Crystal record: CoNiAg2Al6 (Amm2)

This crystal was derived from RuNiAg2Al6 (Amm2; itself made from Ru2Al3 by substitution) by replacing Ru by Co.

Method
The geometry is from r2SCAN (our DFT code, 500 eV cutoff) under symmetry constraints. Values from PBEsol (our DFT code) and the machine-learned potential PET-OMat-S follow a separate relaxation.

Computing times, on virtual CPUs of a shared AMD EPYC server
Method | k-points | One run
r2SCAN (our DFT code) | 7×7×7 | 81 s on 1 CPU
r2SCAN (VASP) | 7×7×7 | not given
PBEsol (our DFT code) | 7×7×7 | 49 s on 1 CPU
r2SCAN (our DFT code, second run) | 7×7×7 | 57 s on 1 CPU
HSE06 (our DFT code) | 7×7×7 | 74 s on 6 CPUs
HISS (our DFT code) | 7×7×7 | 69 s on 6 CPUs
PET-OMat-S | n/a | under 1 s on 1 CPU
One run is the wall time to compute the 10-atom cell from scratch, at fixed geometry with those k-points, plus any analysis of its bands, orbitals and charges, which differs between methods.

A machine-learned potential finds that this structure, once disturbed, distorts and gains at least 39 meV per atom. The properties listed below are for a state with no moment on Co or Ni. The density of states is a broadened average over interpolated bands, and can be 20% or more from the value at the Fermi level itself.

Structure
The crystal is orthorhombic (Amm2). Its primitive cell in extended XYZ format, in Å:
10
Lattice="4.4878 0 0 0 2.2399 7.0708 0 -2.2399 7.0708" pbc="T T T"
Al 0 0 0.01
Al 0 0 2.848
Al 0 0 11.444
Al 2.244 0 7.024
Al 2.244 0 9.768
Al 2.244 0 4.274
Ni 2.244 0 1.594
Co 0 0 5.473
Ag 0 0 8.443
Ag 2.244 0 12.759

Stability
At 0 K, PET-OMat-S finds it unstable, with imaginary vibration at the zone centre (down to 79i cm⁻¹).

Properties
Property | Method and value
Formation energy (eV/atom) | r2SCAN gives −0.138, PBEsol gives −0.196, PET-OMat-S gives −0.168
Volume per atom (Å³) | r2SCAN gives 14.22, PBEsol gives 14.18, PET-OMat-S gives 14.66
Density of states at E_F (states/eV per atom) | r2SCAN gives 0.23, PBEsol gives 0.25

It has no band gap in r2SCAN. It has none in HSE06 or HISS either.